Relaxed structures: Ti3Ni4

In Ti3Ni4, one Ni atom in 16 (14-fold site) was replaced by Be or Ta. All runs used one cell of 28 atoms, in which the atoms and the lattice relaxed.

Ti3Ni4 (R-3), relaxed in MS-PBEl (VASP):
{"group": "R-3", "cell": {"a": 11.175, "c": 5.01}, "sites": [["Ni", "3a", 0, 0, 0], ["Ni", "3b", 0, 0, 0.5], ["Ni", "18f", 0.0517, 0.7882, 0.7092], ["Ti", "18f", 0.0428, 0.8232, 0.2181]]}

Ti3Ni4 (R-3), relaxed in LDA (SIESTA):
{"group": "R-3", "cell": {"a": 10.983, "c": 4.918}, "sites": [["Ni", "3a", 0, 0, 0], ["Ni", "3b", 0, 0, 0.5], ["Ni", "18f", 0.0524, 0.788, 0.7073], ["Ti", "18f", 0.0427, 0.8238, 0.2192]]}

Be substituting for Ni (14-fold site) in Ti3Ni4 (R-3), 1 in 16, relaxed in r2SCAN (our DFT code):
{"group": "R-3", "cell": {"a": 11.179, "c": 9.988}, "sites": [["Be", "3b", 0, 0, 0.5], ["Ni", "3a", 0, 0, 0], ["Ni", "6c", 0, 0, 0.2821], ["Ni", "18f", 0.0505, 0.2562, 0.3999], ["Ni", "18f", 0.0541, 0.2713, 0.8984], ["Ti", "18f", 0.0421, 0.2118, 0.1432], ["Ti", "18f", 0.0437, 0.2286, 0.6471]]}

Be substituting for Ni (14-fold site) in Ti3Ni4 (R-3), 1 in 16, relaxed in PBEsol (our DFT code):
{"group": "R-3", "cell": {"a": 11.13, "c": 9.924}, "sites": [["Be", "3b", 0, 0, 0.5], ["Ni", "3a", 0, 0, 0], ["Ni", "6c", 0, 0, 0.2814], ["Ni", "18f", 0.0508, 0.2568, 0.3993], ["Ni", "18f", 0.0541, 0.2709, 0.8984], ["Ti", "18f", 0.0425, 0.212, 0.1433], ["Ti", "18f", 0.044, 0.2285, 0.6465]]}

Be substituting for Ni (14-fold site) in Ti3Ni4 (R-3), 1 in 16, relaxed in MS-PBEl (VASP):
{"group": "R-3", "cell": {"a": 11.192, "c": 10.006}, "sites": [["Be", "3b", 0, 0, 0.5], ["Ni", "3a", 0, 0, 0], ["Ni", "6c", 0, 0, 0.2831], ["Ni", "18f", 0.0502, 0.2558, 0.4001], ["Ni", "18f", 0.0545, 0.2716, 0.8984], ["Ti", "18f", 0.0429, 0.2118, 0.1433], ["Ti", "18f", 0.0438, 0.2288, 0.6475]]}

Ta substituting for Ni (14-fold site) in Ti3Ni4 (R-3), 1 in 16, relaxed in r2SCAN (our DFT code):
{"group": "R-3", "cell": {"a": 11.19, "c": 10.155}, "sites": [["Ni", "3a", 0, 0, 0], ["Ni", "6c", 0, 0, 0.2392], ["Ni", "18f", 0.0505, 0.2582, 0.8977], ["Ni", "18f", 0.0506, 0.2635, 0.3959], ["Ta", "3b", 0, 0, 0.5], ["Ti", "18f", 0.0424, 0.2231, 0.1437], ["Ti", "18f", 0.0439, 0.2217, 0.644]]}

Ta substituting for Ni (14-fold site) in Ti3Ni4 (R-3), 1 in 16, relaxed in PBEsol (our DFT code):
{"group": "R-3", "cell": {"a": 11.126, "c": 10.109}, "sites": [["Ni", "3a", 0, 0, 0], ["Ni", "6c", 0, 0, 0.2386], ["Ni", "18f", 0.0507, 0.2586, 0.898], ["Ni", "18f", 0.0513, 0.2633, 0.3968], ["Ta", "3b", 0, 0, 0.5], ["Ti", "18f", 0.0427, 0.2235, 0.1434], ["Ti", "18f", 0.0441, 0.2214, 0.6447]]}

Ta substituting for Ni (14-fold site) in Ti3Ni4 (R-3), 1 in 16, relaxed in MS-PBEl (VASP):
{"group": "R-3", "cell": {"a": 11.212, "c": 10.149}, "sites": [["Ni", "3a", 0, 0, 0], ["Ni", "6c", 0, 0, 0.2404], ["Ni", "18f", 0.0508, 0.2596, 0.8974], ["Ni", "18f", 0.051, 0.263, 0.3965], ["Ta", "3b", 0, 0, 0.5], ["Ti", "18f", 0.0427, 0.2226, 0.1433], ["Ti", "18f", 0.0441, 0.2221, 0.6444]]}

Ta substituting for Ni (14-fold site) in Ti3Ni4 (R-3), 1 in 16, relaxed in LDA (SIESTA):
{"group": "R-3", "cell": {"a": 10.994, "c": 9.996}, "sites": [["Ni", "3a", 0, 0, 0], ["Ni", "6c", 0, 0, 0.2375], ["Ni", "18f", 0.0502, 0.2579, 0.8975], ["Ni", "18f", 0.0511, 0.2633, 0.3964], ["Ta", "3b", 0, 0, 0.5], ["Ti", "18f", 0.0424, 0.2234, 0.1423], ["Ti", "18f", 0.0438, 0.2202, 0.6437]]}
